Relaxed structures: W4Se5Te3

A uniaxial stress strained W4Se5Te3 along [1-100]. Positive strain is tensile. The atoms and the rest of the lattice relaxed, so that the only stress is the imposed one.

W4Se5Te3 (P3m1), -0.75% uniaxial strain along [1-100], relaxed in PBE+D3(BJ) (VASP):
{"group": "Cm", "cell": {"a": 5.776, "b": 3.364, "c": 26.332, "beta": 90.0}, "sites": [["Se", "2a", 0.1675, 0.5, 0.0593], ["Se", "2a", 0.1675, 0.5, 0.6925], ["Se", "2a", 0.3324, 0, 0.8064], ["Se", "2a", 0.3325, 0, 0.3129], ["Se", "2a", 0.3325, 0, 0.4391], ["Te", "2a", 0.1675, 0.5, 0.5577], ["Te", "2a", 0.1675, 0.5, 0.1941], ["Te", "2a", 0.3325, 0, 0.9412], ["W", "2a", 0.1665, 0.5, 0.376], ["W", "2a", 0.1665, 0.5, 0.869], ["W", "2a", 0.3335, 0, 0.6298], ["W", "2a", 0.3335, 0, 0.1219]]}

W4Se5Te3 (P3m1), -1.5% uniaxial strain along [1-100], relaxed in PBE+D3(BJ) (VASP):
{"group": "Cm", "cell": {"a": 5.733, "b": 3.369, "c": 26.366, "beta": 90.01}, "sites": [["Se", "2a", 0.1682, 0.5, 0.5609], ["Se", "2a", 0.1683, 0.5, 0.6872], ["Se", "2a", 0.1684, 0.5, 0.1936], ["Se", "2a", 0.3316, 0, 0.3075], ["Se", "2a", 0.3317, 0, 0.9407], ["Te", "2a", 0.1682, 0.5, 0.0587], ["Te", "2a", 0.3316, 0, 0.8058], ["Te", "2a", 0.3318, 0, 0.4424], ["W", "2a", 0.1664, 0.5, 0.878], ["W", "2a", 0.1664, 0.5, 0.3702], ["W", "2a", 0.3336, 0, 0.131], ["W", "2a", 0.3337, 0, 0.624]]}

W4Se5Te3 (P3m1), -2.25% uniaxial strain along [1-100], relaxed in PBE+D3(BJ) (VASP):
{"group": "Cm", "cell": {"a": 5.689, "b": 3.373, "c": 26.397, "beta": 90.01}, "sites": [["Se", "2a", 0.1691, 0.5, 0.0592], ["Se", "2a", 0.1692, 0.5, 0.6926], ["Se", "2a", 0.3308, 0, 0.3128], ["Se", "2a", 0.3309, 0, 0.4392], ["Se", "2a", 0.331, 0, 0.8063], ["Te", "2a", 0.1689, 0.5, 0.5576], ["Te", "2a", 0.1691, 0.5, 0.1943], ["Te", "2a", 0.3313, 0, 0.9414], ["W", "2a", 0.1661, 0.5, 0.3759], ["W", "2a", 0.1666, 0.5, 0.869], ["W", "2a", 0.3335, 0, 0.6298], ["W", "2a", 0.3336, 0, 0.122]]}

W4Se5Te3 (P3m1), -2.25% uniaxial strain along [1-100], other dimensions held, relaxed in PBE+D3(BJ) (VASP):
{"group": "Cm", "cell": {"a": 5.689, "b": 3.36, "c": 26.298, "beta": 90.0}, "sites": [["Se", "2a", 0.1687, 0.5, 0.806], ["Se", "2a", 0.1688, 0.5, 0.4395], ["Se", "2a", 0.1688, 0.5, 0.3125], ["Se", "2a", 0.3312, 0, 0.0589], ["Se", "2a", 0.3312, 0, 0.6929], ["Te", "2a", 0.1685, 0.5, 0.9417], ["Te", "2a", 0.3313, 0, 0.1946], ["Te", "2a", 0.3313, 0, 0.5572], ["W", "2a", 0.1665, 0.5, 0.122], ["W", "2a", 0.1665, 0.5, 0.6298], ["W", "2a", 0.3334, 0, 0.869], ["W", "2a", 0.3338, 0, 0.376]]}
